Relaxed structures: RbScO2

Films of RbScO2 with (11-20) faces were cut to different thicknesses. Each has the bulk's composition, and bare surfaces. Indices refer to the conventional cell of the ordered crystal (R-3m). The in-plane lattice was held at the bulk's, and all atoms relaxed.

RbScO2 (R-3m), relaxed in LDA (Quantum ESPRESSO):
{"group": "R-3m", "cell": {"a": 3.194, "c": 18.8}, "sites": [["O", "6c", 0, 0, 0.2233], ["Rb", "3a", 0, 0, 0], ["Sc", "3b", 0, 0, 0.5]]}

The (11-20) surface of RbScO2 (R-3m), 4.8 Å film, relaxed in LDA (Quantum ESPRESSO):
12
Lattice="6.5322 0.0013 0 -1.5628 5.3069 0 0 0 16.202" pbc="T T F"
Rb -0.781 2.653 6.12
O 1.815 1.319 6.566
O 3.155 3.989 6.566
Sc 3.266 0.001 6.709
Rb 0 0 8.101
O 4.088 1.208 8.101
Sc 2.485 2.654 8.101
O 0.881 4.1 8.101
Sc 3.266 0.001 9.493
O 1.815 1.319 9.636
O 3.155 3.989 9.636
Rb -0.781 2.653 10.082

The (11-20) surface of RbScO2 (R-3m), 6.4 Å film, relaxed in LDA (Quantum ESPRESSO):
16
Lattice="6.5322 0.0013 0 -1.5628 5.3069 0 0 0 17.8029" pbc="T T F"
Rb -0.781 2.653 6.051
O 1.785 1.308 6.545
O 3.184 4 6.545
Sc 3.266 0.001 6.85
Sc 2.485 2.654 7.859
Rb 0 0 8.059
O 4.054 1.257 8.098
O 0.916 4.051 8.098
O 1.697 1.397 9.705
Rb -0.781 2.653 9.744
O 3.272 3.911 9.705
Sc 3.266 0.001 9.944
Sc 2.485 2.654 10.953
O 3.965 1.347 11.258
O 1.004 3.962 11.258
Rb 0 0 11.752

The (11-20) surface of RbScO2 (R-3m), 8.0 Å film, relaxed in LDA (Quantum ESPRESSO):
20
Lattice="6.5322 0.0013 0 -1.5628 5.3069 0 0 0 19.4039" pbc="T T F"
Rb -0.781 2.653 6.038
O 1.79 1.316 6.574
O 3.18 3.992 6.574
Sc 3.266 0.001 6.779
Rb 0 0 8.026
Sc 2.485 2.654 8.023
O 4.069 1.203 8.106
O 0.9 4.105 8.106
Sc 3.266 0.001 9.702
O 1.778 1.46 9.702
Rb -0.781 2.653 9.702
O 3.192 3.848 9.702
O 4.069 1.203 11.298
O 0.9 4.105 11.298
Rb 0 0 11.377
Sc 2.485 2.654 11.381
Sc 3.266 0.001 12.625
O 1.79 1.316 12.83
O 3.18 3.992 12.83
Rb -0.781 2.653 13.366

The (11-20) surface of RbScO2 (R-3m), 9.6 Å film, relaxed in LDA (Quantum ESPRESSO):
24
Lattice="6.5322 0.0013 0 -1.5628 5.3069 0 0 0 21.0049" pbc="T T F"
Rb -0.781 2.653 6.013
O 1.788 1.313 6.565
O 3.182 3.995 6.565
Sc 3.266 0.001 6.824
Rb 0 0 8.005
Sc 2.485 2.654 7.955
O 4.07 1.231 8.103
O 0.899 4.077 8.103
O 1.746 1.46 9.698
Rb -0.781 2.653 9.662
O 3.224 3.849 9.698
Sc 3.266 0.001 9.841
Sc 2.485 2.654 11.163
Rb 0 0 11.343
O 4.005 1.195 11.307
O 0.964 4.113 11.307
O 1.681 1.423 12.902
O 3.289 3.885 12.902
Sc 3.266 0.001 13.05
Rb -0.781 2.653 13
Sc 2.485 2.654 14.181
O 3.963 1.341 14.44
O 1.006 3.967 14.44
Rb 0 0 14.992
